Relaxed structures: Pd5NiGe3

A uniaxial stress strained Pd5NiGe3 along [010]. Positive strain is tensile. Indices refer to the conventional cell of the ordered crystal (Amm2). On the hexagonal axes of the simpler crystal in which Ni and Pd aren't told apart, [010] is of the type <10-10>. The atoms and the rest of the lattice relaxed, so that the only stress is the imposed one.

Pd5NiGe3 (Amm2), +1.2% uniaxial strain along [010], relaxed in PBEsol (VASP):
{"group": "Amm2", "cell": {"a": 3.415, "b": 11.552, "c": 6.512}, "sites": [["Ge", "2b", 0.5, 0, 0.0119], ["Ge", "4d", 0, 0.1626, 0.4928], ["Ni", "2a", 0, 0, 0.2654], ["Pd", "2b", 0.5, 0, 0.5976], ["Pd", "4d", 0, 0.1339, 0.8657], ["Pd", "4e", 0.5, 0.1907, 0.2041]]}

Pd5NiGe3 (Amm2), +2.4% uniaxial strain along [010], relaxed in PBEsol (VASP):
{"group": "Amm2", "cell": {"a": 3.335, "b": 11.689, "c": 6.586}, "sites": [["Ge", "2b", 0.5, 0, 0.0113], ["Ge", "4d", 0, 0.1628, 0.4934], ["Ni", "2a", 0, 0, 0.2691], ["Pd", "2b", 0.5, 0, 0.6004], ["Pd", "4d", 0, 0.136, 0.8633], ["Pd", "4e", 0.5, 0.1886, 0.2029]]}

Pd5NiGe3 (Amm2), +3.6% uniaxial strain along [010], relaxed in PBEsol (VASP):
{"group": "Amm2", "cell": {"a": 3.291, "b": 11.826, "c": 6.606}, "sites": [["Ge", "2b", 0.5, 0, 0.0104], ["Ge", "4d", 0, 0.1627, 0.4935], ["Ni", "2a", 0, 0, 0.271], ["Pd", "2b", 0.5, 0, 0.6025], ["Pd", "4d", 0, 0.1374, 0.8622], ["Pd", "4e", 0.5, 0.1875, 0.2024]]}

Pd5NiGe3 (Amm2), +3.6% uniaxial strain along [010], other dimensions held, relaxed in PBEsol (VASP):
{"group": "Amm2", "cell": {"a": 3.452, "b": 11.826, "c": 6.505}, "sites": [["Ge", "2b", 0.5, 0, 0.0094], ["Ge", "4d", 0, 0.1622, 0.4918], ["Ni", "2a", 0, 0, 0.2644], ["Pd", "2b", 0.5, 0, 0.5987], ["Pd", "4d", 0, 0.1351, 0.8659], ["Pd", "4e", 0.5, 0.1891, 0.206]]}
